Relaxed structures: In5Ga2AlN8

Shear strain was applied to In5Ga2AlN8 between [1-100] and [11-20]. The strain is the decrease of the right angle between them, in hundredths of a radian. Indices refer to the conventional cell of the ordered crystal (P3m1). Only the atoms relaxed in the strained cells.

In5Ga2AlN8 (P3m1), relaxed in HSE06 (VASP):
{"group": "P3m1", "cell": {"a": 3.393, "c": 22.146}, "sites": [["Al", "1b", "1/3", "2/3", 0.7471], ["Ga", "1b", "1/3", "2/3", 0.2562], ["Ga", "1b", "1/3", "2/3", 0.5026], ["In", "1b", "1/3", "2/3", 0.9992], ["In", "1c", "2/3", "1/3", 0.132], ["In", "1c", "2/3", "1/3", 0.3784], ["In", "1c", "2/3", "1/3", 0.6249], ["In", "1c", "2/3", "1/3", 0.8665], ["N", "1b", "1/3", "2/3", 0.0961], ["N", "1b", "1/3", "2/3", 0.3432], ["N", "1b", "1/3", "2/3", 0.5896], ["N", "1b", "1/3", "2/3", 0.8311], ["N", "1c", "2/3", "1/3", 0.2301], ["N", "1c", "2/3", "1/3", 0.4764], ["N", "1c", "2/3", "1/3", 0.7232], ["N", "1c", "2/3", "1/3", 0.9634]]}

In5Ga2AlN8 (P3m1), relaxed in PBEsol (Quantum ESPRESSO):
{"group": "P3m1", "cell": {"a": 3.385, "c": 22.168}, "sites": [["Al", "1b", "1/3", "2/3", 0.7468], ["Ga", "1b", "1/3", "2/3", 0.256], ["Ga", "1b", "1/3", "2/3", 0.5024], ["In", "1b", "1/3", "2/3", 0.9995], ["In", "1c", "2/3", "1/3", 0.1322], ["In", "1c", "2/3", "1/3", 0.3786], ["In", "1c", "2/3", "1/3", 0.625], ["In", "1c", "2/3", "1/3", 0.8669], ["N", "1b", "1/3", "2/3", 0.0961], ["N", "1b", "1/3", "2/3", 0.343], ["N", "1b", "1/3", "2/3", 0.5893], ["N", "1b", "1/3", "2/3", 0.8311], ["N", "1c", "2/3", "1/3", 0.2301], ["N", "1c", "2/3", "1/3", 0.4764], ["N", "1c", "2/3", "1/3", 0.7232], ["N", "1c", "2/3", "1/3", 0.9635]]}

In5Ga2AlN8 (P3m1), +1.12% shear strain between [1-100] and [11-20], relaxed in HSE06 (VASP):
16
Lattice="2.9475 1.7127 0 -2.9285 1.6798 0 0 0 22.1448" pbc="T T T"
N -0.97 1.683 2.129
In 0.989 1.704 2.923
N 0.989 1.706 5.095
Ga -0.97 1.691 5.674
N -0.97 1.683 7.6
In 0.989 1.705 8.379
N 0.989 1.706 10.551
Ga -0.97 1.691 11.13
N -0.97 1.683 13.055
In 0.989 1.706 13.838
N 0.989 1.705 16.016
Al -0.97 1.692 16.544
N -0.97 1.684 18.405
In 0.989 1.706 19.188
N 0.989 1.708 21.335
In -0.97 1.686 22.127

In5Ga2AlN8 (P3m1), +1.12% shear strain between [1-100] and [11-20], relaxed in PBEsol (Quantum ESPRESSO):
16
Lattice="2.9407 1.7087 0 -2.9217 1.6759 0 0 0 22.1685" pbc="T T T"
N -0.968 1.679 2.129
In 0.987 1.701 2.931
N 0.986 1.702 5.1
Ga -0.968 1.687 5.676
N -0.968 1.679 7.604
In 0.987 1.701 8.392
N 0.986 1.703 10.561
Ga -0.968 1.687 11.137
N -0.968 1.679 13.065
In 0.987 1.702 13.856
N 0.986 1.702 16.032
Al -0.968 1.687 16.556
N -0.967 1.679 18.425
In 0.987 1.702 19.218
N 0.986 1.705 21.358
In -0.968 1.683 22.157

In5Ga2AlN8 (P3m1), +1.12% shear strain between [1-100] and [11-20], relaxed in r2SCAN (VASP):
16
Lattice="2.9525 1.7156 0 -2.9335 1.6827 0 0 0 22.2438" pbc="T T T"
N -0.971 1.686 2.138
In 0.991 1.708 2.944
N 0.99 1.71 5.125
Ga -0.972 1.694 5.703
N -0.972 1.687 7.631
In 0.99 1.709 8.422
N 0.99 1.709 10.602
Ga -0.972 1.694 11.18
N -0.971 1.686 13.108
In 0.991 1.708 13.9
N 0.991 1.707 16.09
Al -0.971 1.694 16.613
N -0.971 1.686 18.474
In 0.991 1.708 19.273
N 0.991 1.711 21.425
In -0.971 1.689 22.228

In5Ga2AlN8 (P3m1), +2.25% shear strain between [1-100] and [11-20], relaxed in HSE06 (VASP):
16
Lattice="2.9571 1.7293 0 -2.9189 1.6632 0 0 0 22.1448" pbc="T T T"
N -0.96 1.669 2.129
In 0.998 1.713 2.923
N 0.998 1.715 5.095
Ga -0.96 1.686 5.674
N -0.96 1.67 7.599
In 0.998 1.715 8.379
N 0.998 1.716 10.551
Ga -0.96 1.686 11.13
N -0.96 1.671 13.055
In 0.999 1.715 13.838
N 0.998 1.713 16.016
Al -0.96 1.687 16.544
N -0.96 1.671 18.405
In 0.999 1.715 19.188
N 0.998 1.72 21.335
In -0.96 1.677 22.127

In5Ga2AlN8 (P3m1), +2.25% shear strain between [1-100] and [11-20], relaxed in PBEsol (Quantum ESPRESSO):
16
Lattice="2.9502 1.7253 0 -2.9122 1.6594 0 0 0 22.1685" pbc="T T T"
N -0.958 1.666 2.129
In 0.996 1.71 2.931
N 0.996 1.713 5.1
Ga -0.958 1.681 5.676
N -0.958 1.666 7.604
In 0.996 1.711 8.392
N 0.996 1.713 10.561
Ga -0.958 1.682 11.138
N -0.958 1.666 13.065
In 0.996 1.711 13.856
N 0.996 1.711 16.032
Al -0.958 1.682 16.555
N -0.958 1.666 18.424
In 0.996 1.711 19.218
N 0.996 1.717 21.358
In -0.958 1.673 22.157

In5Ga2AlN8 (P3m1), +2.25% shear strain between [1-100] and [11-20], relaxed in r2SCAN (VASP):
16
Lattice="2.9621 1.7322 0 -2.9239 1.666 0 0 0 22.2438" pbc="T T T"
N -0.962 1.673 2.138
In 1 1.717 2.944
N 0.999 1.72 5.125
Ga -0.963 1.689 5.703
N -0.962 1.674 7.631
In 0.999 1.718 8.422
N 0.999 1.719 10.602
Ga -0.962 1.689 11.18
N -0.962 1.673 13.108
In 1 1.717 13.9
N 1 1.716 16.089
Al -0.961 1.689 16.613
N -0.961 1.673 18.474
In 1.001 1.717 19.273
N 1.001 1.723 21.425
In -0.961 1.68 22.228

In5Ga2AlN8 (P3m1), +3.38% shear strain between [1-100] and [11-20], relaxed in HSE06 (VASP):
16
Lattice="2.9666 1.7459 0 -2.9093 1.6466 0 0 0 22.1448" pbc="T T T"
N -0.95 1.656 2.129
In 1.008 1.721 2.923
N 1.007 1.725 5.095
Ga -0.951 1.68 5.674
N -0.95 1.657 7.6
In 1.008 1.724 8.379
N 1.007 1.726 10.551
Ga -0.951 1.681 11.13
N -0.95 1.657 13.055
In 1.008 1.724 13.838
N 1.007 1.722 16.016
Al -0.95 1.683 16.545
N -0.95 1.658 18.405
In 1.008 1.725 19.188
N 1.007 1.733 21.335
In -0.951 1.667 22.126

In5Ga2AlN8 (P3m1), +3.38% shear strain between [1-100] and [11-20], relaxed in PBEsol (Quantum ESPRESSO):
16
Lattice="2.9598 1.7419 0 -2.9026 1.6428 0 0 0 22.1685" pbc="T T T"
N -0.948 1.653 2.129
In 1.006 1.719 2.93
N 1.005 1.722 5.1
Ga -0.949 1.675 5.676
N -0.948 1.653 7.604
In 1.006 1.72 8.392
N 1.005 1.723 10.561
Ga -0.949 1.676 11.138
N -0.948 1.653 13.065
In 1.006 1.72 13.856
N 1.005 1.72 16.032
Al -0.948 1.677 16.556
N -0.947 1.653 18.425
In 1.006 1.72 19.218
N 1.005 1.73 21.358
In -0.949 1.664 22.156

In5Ga2AlN8 (P3m1), +3.38% shear strain between [1-100] and [11-20], relaxed in r2SCAN (VASP):
16
Lattice="2.9717 1.7489 0 -2.9143 1.6494 0 0 0 22.2438" pbc="T T T"
N -0.952 1.659 2.138
In 1.01 1.725 2.944
N 1.008 1.729 5.125
Ga -0.953 1.684 5.704
N -0.952 1.66 7.632
In 1.009 1.727 8.422
N 1.008 1.729 10.602
Ga -0.953 1.683 11.18
N -0.952 1.659 13.108
In 1.01 1.727 13.9
N 1.009 1.725 16.089
Al -0.951 1.685 16.613
N -0.951 1.66 18.474
In 1.011 1.727 19.272
N 1.01 1.736 21.425
In -0.951 1.67 22.228
